Relaxed structures: Mo3ReS6Se2

Biaxial strain was applied to Mo3ReS6Se2 in the (0001) plane. Positive strain is tensile. Indices refer to the conventional cell of the ordered crystal (P3m1). The atoms and the rest of the lattice relaxed, so that the only stress is the imposed one.

Mo3ReS6Se2 (P3m1), +1.5% biaxial strain in the (0001) plane, relaxed in PBE+D3(BJ) (GPAW):
{"group": "P3m1", "cell": {"a": 3.208, "c": 24.255}, "sites": [["Mo", "1b", "1/3", "2/3", 0.8779], ["Mo", "1c", "2/3", "1/3", 0.1249], ["Mo", "1c", "2/3", "1/3", 0.6221], ["Re", "1b", "1/3", "2/3", 0.3685], ["S", "1b", "1/3", "2/3", 0.0611], ["S", "1b", "1/3", "2/3", 0.1887], ["S", "1b", "1/3", "2/3", 0.5588], ["S", "1c", "2/3", "1/3", 0.3076], ["S", "1c", "2/3", "1/3", 0.8142], ["S", "1c", "2/3", "1/3", 0.9417], ["Se", "1b", "1/3", "2/3", 0.6927], ["Se", "1c", "2/3", "1/3", 0.4417]]}

Mo3ReS6Se2 (P3m1), +3% biaxial strain in the (0001) plane, relaxed in PBE+D3(BJ) (GPAW):
{"group": "P3m1", "cell": {"a": 3.255, "c": 24.058}, "sites": [["Mo", "1b", "1/3", "2/3", 0.8778], ["Mo", "1c", "2/3", "1/3", 0.1254], ["Mo", "1c", "2/3", "1/3", 0.6214], ["Re", "1b", "1/3", "2/3", 0.3692], ["S", "1b", "1/3", "2/3", 0.0618], ["S", "1b", "1/3", "2/3", 0.1891], ["S", "1b", "1/3", "2/3", 0.5583], ["S", "1c", "2/3", "1/3", 0.309], ["S", "1c", "2/3", "1/3", 0.8142], ["S", "1c", "2/3", "1/3", 0.9414], ["Se", "1b", "1/3", "2/3", 0.6919], ["Se", "1c", "2/3", "1/3", 0.4406]]}

Mo3ReS6Se2 (P3m1), +4.5% biaxial strain in the (0001) plane, relaxed in PBE+D3(BJ) (GPAW):
{"group": "P3m1", "cell": {"a": 3.303, "c": 23.894}, "sites": [["Mo", "1b", "1/3", "2/3", 0.8776], ["Mo", "1c", "2/3", "1/3", 0.1258], ["Mo", "1c", "2/3", "1/3", 0.6212], ["Re", "1b", "1/3", "2/3", 0.3696], ["S", "1b", "1/3", "2/3", 0.0624], ["S", "1b", "1/3", "2/3", 0.1892], ["S", "1b", "1/3", "2/3", 0.5584], ["S", "1c", "2/3", "1/3", 0.3099], ["S", "1c", "2/3", "1/3", 0.8143], ["S", "1c", "2/3", "1/3", 0.941], ["Se", "1b", "1/3", "2/3", 0.6915], ["Se", "1c", "2/3", "1/3", 0.4391]]}

Mo3ReS6Se2 (P3m1), +4.5% biaxial strain in the (0001) plane, other dimensions held, relaxed in PBE+D3(BJ) (GPAW):
{"group": "P3m1", "cell": {"a": 3.303, "c": 24.461}, "sites": [["Mo", "1b", "1/3", "2/3", 0.8772], ["Mo", "1c", "2/3", "1/3", 0.1262], ["Mo", "1c", "2/3", "1/3", 0.6208], ["Re", "1b", "1/3", "2/3", 0.3702], ["S", "1b", "1/3", "2/3", 0.064], ["S", "1b", "1/3", "2/3", 0.1882], ["S", "1b", "1/3", "2/3", 0.5592], ["S", "1c", "2/3", "1/3", 0.3118], ["S", "1c", "2/3", "1/3", 0.8152], ["S", "1c", "2/3", "1/3", 0.9393], ["Se", "1b", "1/3", "2/3", 0.6896], ["Se", "1c", "2/3", "1/3", 0.4383]]}
